Monoclinic Sr2Ca2Mg2SbAsP2 from first principles

Sr2Ca2Mg2SbAsP2 was built from SrCaMgP2 (Cmc21) by replacing 25% of the P by As in an ordered pattern, then replacing 33.3% of the P by Sb in an ordered pattern.

HSE06: hybrid DFT (our DFT code), gave the structure
r2SCAN: meta-GGA DFT (our DFT code), relaxed for itself

Computing times, on virtual CPUs of a shared Intel Xeon server
Method | k-points | One run
HSE06 (our DFT code) | 4×3×4 | 3 min on 2 CPUs
r2SCAN (our DFT code) | 6×4×6 | 3.6 min on 1 CPU
r2SCAN+D3(BJ) (our DFT code) | 6×4×6 | 1.9 min on 2 CPUs
HISS (our DFT code) | 4×3×4 | 3 min on 2 CPUs
One run is the wall time to compute the 10-atom cell from scratch, at fixed geometry with those k-points, plus any analysis of its bands, orbitals and charges, which differs between methods. Semilocal runs correct the energies, forces and stresses of HSE06 (our DFT code) and HISS (our DFT code) for a coarse k-mesh, and a single run's time leaves them out.

Spin-orbit coupling is left out of the properties listed below, though the crystal holds Sb. The formation energy's elemental references include orthorhombic P. The HSE06 k-mesh is coarse, which can put its gap about 0.05 eV off.

Method | Band gap (eV) | Formation energy (eV/atom) | Volume per atom (Å³)
HSE06 | 1.53 | −1.150 | 26.77
r2SCAN | 1.25 | −1.226 | 26.78

In HSE06 the gap is indirect. LDA in the program VASP disagrees on the band gap, giving 0.63 eV. SOGGA typically makes a semiconductor's gap 1.2 eV too narrow. SOGGA in the program VASP disagrees on the band gap, giving 0.66 eV.

At 0 K, HSE06 finds no imaginary vibration at the zone centre. Its HSE06 energy of mixing from Sr2Ca2Mg2AsP3 and Sr2Ca2Mg2Sb3As in the Cm structure is +13 meV/atom.

{"space_group": "Cm (No. 8)", "abc_angstrom": [17.372, 4.412, 6.985], "angles": [90, 90.25, 90], "sites": [["Mg", "2a", 0.5894, 0, 0.3391], ["Mg", "2a", 0.4046, 0, 0.8452], ["As", "2a", 0.8324, 0, 0.9427], ["Sb", "2a", 0.1728, 0, 0.4561], ["P", "2a", 0.5527, 0, 0.9745], ["P", "2a", 0.4445, 0, 0.4743], ["Ca", "2a", 0.9739, 0, 0.1801], ["Ca", "2a", 0.0213, 0, 0.6886], ["Sr", "2a", 0.8113, 0, 0.4769], ["Sr", "2a", 0.1972, 0, 0.9694]]}